Computed properties of Ca2CrReO6 (Fm-3m)

This crystal was built from Sr2CrReO6 (Fm-3m) by replacing Sr by Ca.

PBE: plane-wave DFT (Quantum ESPRESSO), gave the structure
PET-OMat-S: machine-learned potential, relaxed for itself

Computing times, on virtual CPUs of a shared server
Method | k-points | One run
PBE (Quantum ESPRESSO) | 7×7×7 | 1.8 min on 4 CPUs
SCAN (VASP) | 7×7×7 | not given
PET-OMat-S | n/a | 1 s on 1 CPU
One run is the wall time to compute the 10-atom cell from scratch, at fixed geometry with those k-points, plus any analysis of its bands, orbitals and charges, which differs between methods.

A machine-learned potential finds that this structure, once disturbed, distorts and gains at least 99 meV per atom. PBE often misses the gap of magnetic compounds like this one. Bulk Ca2CrReO6 was computed with parallel spins. At its relaxed geometry under PBE, one antiparallel start ends about 200 meV per magnetic atom higher, and no other order was tried.

{"space_group": "Fm-3m (No. 225)", "abc_angstrom": [7.747, 7.747, 7.747], "angles": [90, 90, 90], "sites": [["O", "24e", 0, 0, 0.251], ["Cr", "4b", 0, 0, 0.5], ["Ca", "8c", 0.25, 0.25, 0.25], ["Re", "4a", 0, 0, 0]]}

Volume per atom (Å³): PET-OMat-S gives 11.91
Bulk modulus (GPa): PET-OMat-S gives 172

At 0 K, PET-OMat-S finds it unstable, with imaginary vibration at the zone centre (down to 214i cm⁻¹).